Computed properties of GeMgSSe (Pmm2)

GeMgSSe was built from PbSnSSe (Pmm2; itself made from PbS by substitution) by replacing Pb by Ge, then replacing Sn by Mg.

How was it computed?
PBE: plane-wave DFT (VASP), gave the structure
SevenNet-0: machine-learned potential, relaxed for itself

Computing times, on virtual CPUs of a shared server
Method | k-points | One run
PBE (VASP) | 9×6×8 | 64 s on 1 CPU
SevenNet-0 | n/a | under 1 s on 1 CPU
One run is the wall time to compute the 4-atom cell from scratch, at fixed geometry with those k-points, plus any analysis of its bands, orbitals and charges, which differs between methods.

The formation energy's elemental references include the S8 molecule.

Where are the atoms?
The crystal is orthorhombic (Pmm2). Its primitive cell in fractional coordinates:
a, b, c = 3.848, 5.513, 3.911 Å; α, β, γ = 90°, 90°, 90°
S 0 0.5 0.2807
Se 0.5 0 0.7559
Mg 0 0 0.2542
Ge 0.5 0.5 0.7091

Mg has 2 S at 2.76 and 4 Se at 2.74 to 2.75 Å; Ge has 4 S at 2.55 to 2.95 and 2 Se at 2.76 Å.

What does the calculation predict?
Property | PBE | SevenNet-0
Band gap (eV) | 0.04 | n/a
Formation energy (eV/atom) | −0.734 | −0.718
Volume per atom (Å³) | 20.75 | 21.11

Local-orbital LDA in the program CP2K has no result, as its relaxation didn't settle in 14 steps.

What is known of its stability?
At 0 K, SevenNet-0 finds it unstable, with imaginary vibration at the zone centre (down to 112i cm⁻¹).